Tetragonal Re2AgIn from first principles

Re2AgIn was built from Re2AgAl (P4/mmm; itself made from MnZn by substitution) by replacing Al by In.

The geometry is from r2SCAN (VASP, 450 eV cutoff) under symmetry constraints. Single-point runs followed with all-electron PBEsol (FLEUR). Values from PBE (VASP) follow a separate relaxation.

Computing times, on virtual CPUs of a shared server
Method | k-points | One run
r2SCAN (VASP) | 12×12×5 | not given
r2SCAN (GPAW) | 12×12×5 | 1.7 min on 6 CPUs
PBE (VASP) | 12×12×5 | not given
PBEsol (FLEUR) | 12×12×5 | not given
r2SCAN+rVV10 (VASP) | 12×12×5 | not given
One run is the wall time to compute the 4-atom cell from scratch, at fixed geometry with those k-points, plus any analysis of its bands, orbitals and charges, which differs between methods.

The cell's proportions changed by 39% as it relaxed. A machine-learned potential finds that this structure, once disturbed, distorts and gains at least 306 meV per atom. The density of states is a broadened average over interpolated bands, and can be 20% or more from the value at the Fermi level itself. The Fermi velocity is from interpolated bands, which at times puts it 10 to 20% too low.

The crystal is tetragonal (P4/mmm). Its primitive cell in POSCAR format:
Re2AgIn
1.0
2.7356 0 0
0 2.7356 0
0 0 8.8533
In Ag Re
1 1 2
Direct
0.5 0.5 0.5
0.5 0.5 0
0 0 0.7537
0 0 0.2463

Property | Method and value
Formation energy (eV/atom) | r2SCAN gives 0.863
Volume per atom (Å³) | r2SCAN gives 16.56, PBE gives 16.88
Density of states at E_F (states/eV per atom) | r2SCAN gives 1.01, PBE gives 1.13, PBEsol gives 1.10
Mean Fermi velocity (10⁵ m/s) | r2SCAN gives 4.2, PBE gives 4.0, PBEsol gives 4.1

It has no band gap in r2SCAN, and the states at the Fermi level are mainly Re d. The machine-learned potential PET-OMAD-S has no result, as it relaxes the parent to another structure.

In r2SCAN it is unstable against its elements.